CsRbS2 (Imm2)

The starting structure is a calculated one from the Open Quantum Materials Database.

How was it computed?
Structure relaxed by HSE06 in the program VASP. Also run on that structure: TPSS (Quantum ESPRESSO). Relaxed separately: r2SCAN (VASP) and the machine-learned potential SevenNet-0.

Computing times, on virtual CPUs of a shared Intel Xeon server
Method | k-points | One run
HSE06 (VASP) | 4×4×4 | not given
r2SCAN (VASP) | 7×7×7 | not given
TPSS (Quantum ESPRESSO) | 7×7×7 | 12 min on 2 CPUs
M05-2X (VASP) | 4×4×4 | not given
SevenNet-0 | n/a | under 1 s on 1 CPU
One run is the wall time to compute the 4-atom cell from scratch, at fixed geometry with those k-points, plus any analysis of its bands, orbitals and charges, which differs between methods. Semilocal runs correct the energies, forces and stresses of HSE06 (VASP) for a coarse k-mesh, and a single run's time leaves them out.

The formation energy's elemental references include the S8 molecule. The HSE06 k-mesh is coarse, which can put its gap about 0.05 eV off.

Where are the atoms?
{"space_group": "Imm2 (No. 44)", "abc_angstrom": [5.129, 7.19, 8.855], "angles": [90, 90, 90], "sites": [["S", "4d", 0, 0.3538, 0.2699], ["Rb", "2a", 0, 0, 0.5505], ["Cs", "2a", 0, 0, 0.0044]]}

Cs has 6 S at 3.46 Å; Rb has 6 S at 3.38 to 3.56 Å.

What does the calculation predict?
Property | Method and value
Band gap (eV) | HSE06 gives 2.82, r2SCAN gives 2.08, TPSS gives 2.14
Formation energy (eV/atom) | HSE06 gives −1.006, r2SCAN gives −1.112, SevenNet-0 gives −0.935
Volume per atom (Å³) | HSE06 gives 40.82, r2SCAN gives 40.56, SevenNet-0 gives 41.94
Bulk modulus (GPa) | SevenNet-0 gives 14
Harmonic-mean electron mass (m_e) | r2SCAN gives 0.692
Shear modulus (GPa) | SevenNet-0 gives 5

In HSE06 the gap is indirect; the valence edge is mainly S p. M05-2X typically makes a semiconductor's gap 2.1 eV too wide. The hybrid M05-2X in the program VASP disagrees on the band gap, giving 4.90 eV.

What is known of its stability?
At 0 K, PBEsol in the program Quantum ESPRESSO finds no imaginary vibration at the zone centre.